Relaxed structures: YScInN3

Films of YScInN3 with (110) faces were cut to different thicknesses. Each has the bulk's composition, and bare surfaces. The in-plane lattice was held at the bulk's, and all atoms relaxed.

The (110) surface of YScInN3 (I4mm), 4.7 Å film, relaxed in PBE (Quantum ESPRESSO):
12
Lattice="7.4736 0.0006 0 -1.4979 4.4878 0 0 0 15.3648" pbc="T T F"
N 0.072 0.024 6.479
Y 3.759 3.749 6.461
Sc 2.221 0.741 6.646
N 4.37 1.459 6.588
In -0.706 2.258 6.565
N 1.486 2.99 6.627
N 2.235 0.746 8.738
Sc 1.472 2.985 8.718
In 0.043 0.014 8.8
N 3.621 3.702 8.777
Y 4.508 1.505 8.904
N -0.677 2.268 8.886

The (110) surface of YScInN3 (I4mm), 7.1 Å film, relaxed in PBE (Quantum ESPRESSO):
18
Lattice="7.4736 0.0006 0 -1.4979 4.4878 0 0 0 17.7296" pbc="T T F"
N 0.06 0.02 6.537
N 4.301 1.436 6.513
In -0.651 2.276 6.545
Y 3.722 3.736 6.454
N 1.485 2.99 6.648
Sc 2.235 0.746 6.703
In 0.018 0.006 8.865
N 2.259 0.754 8.865
Y 4.559 1.522 8.865
N -0.677 2.268 8.865
Sc 1.494 2.993 8.865
N 3.65 3.712 8.865
Sc 2.235 0.746 11.026
N 1.485 2.99 11.081
N 0.06 0.02 11.192
N 4.301 1.436 11.216
In -0.651 2.276 11.185
Y 3.722 3.736 11.276

The (110) surface of YScInN3 (I4mm), 9.5 Å film, relaxed in PBE (Quantum ESPRESSO):
24
Lattice="7.4736 0.0006 0 -1.4979 4.4878 0 0 0 20.0944" pbc="T T F"
Y 3.713 3.733 6.445
N 0.062 0.021 6.532
N 4.306 1.437 6.517
In -0.66 2.274 6.557
Sc 2.226 0.743 6.719
N 1.471 2.985 6.681
N 3.635 3.707 8.808
In 0.046 0.015 8.851
N 2.257 0.753 8.876
Y 4.536 1.514 8.857
N -0.68 2.267 8.911
Sc 1.492 2.992 8.892
N 0.069 0.023 11.183
Sc 2.241 0.748 11.202
In -0.703 2.259 11.243
N 1.508 2.997 11.218
Y 3.787 3.758 11.237
N 4.383 1.463 11.286
N 2.22 0.741 13.413
Sc 1.477 2.987 13.375
In 0.089 0.03 13.538
Y 4.462 1.489 13.649
N -0.687 2.264 13.562
N 3.558 3.681 13.577
